Crystal record: MoMnO4 (Cmmm)

MoMnO4 was modelled from CrMnO4 (P2/m; itself made from MnO2 by substitution) by replacing Cr by Mo.

Method
We optimised the atoms and lattice with plane-wave PBEsol in VASP, keeping the symmetry. For comparison we relaxed it with the machine-learned potential SevenNet-0.

Computing times, on virtual CPUs of a shared server
Method | k-points | One run
PBEsol (VASP) | 9×14×9 | 2.4 min on 4 CPUs
SevenNet-0 | n/a | under 1 s on 1 CPU
One run is the wall time to compute the 6-atom cell from scratch, at fixed geometry with those k-points, plus any analysis of its bands, orbitals and charges, which differs between methods.

A machine-learned potential finds that this structure, once disturbed, distorts and gains at least 10 meV per atom. The density of states is a broadened average over interpolated bands, and can be 20% or more from the value at the Fermi level itself. PBEsol often misses the gap of magnetic compounds like this one. The formation energy's elemental references include antiferromagnetic fcc Mn. Bulk MoMnO4 was computed with one antiparallel order, which can lower its symmetry. At its relaxed geometry under PBEsol, the parallel order ends within 15 meV per magnetic atom, so the true order is left open.

Structure
The crystal is orthorhombic (Cmmm). Its primitive cell in POSCAR format:
MoMnO4
1.0
4.6085 0 -0.0662
0 2.8171 0
-0.0662 0 4.6085
O Mo Mn
4 1 1
Direct
0.7872 0.5 0.2128
0.6987 0 0.6987
0.3013 0 0.3013
0.2128 0.5 0.7872
0 0 0
0.5 0.5 0.5

Properties
Formation energy (eV/atom): PBEsol gives −1.929
Spin moment per atom (μB): PBEsol gives 0.41
Volume per atom (Å³): PBEsol gives 9.97, SevenNet-0 gives 11.95
Bulk modulus (GPa): SevenNet-0 gives 115
Density of states at E_F (states/eV per atom): PBEsol gives 0.53

It has no band gap in PBEsol, and the states at the Fermi level are mainly Mn d and Mo d.

Stability
At 0 K, SevenNet-0 finds it unstable, with imaginary vibration at the zone centre (down to 90i cm⁻¹).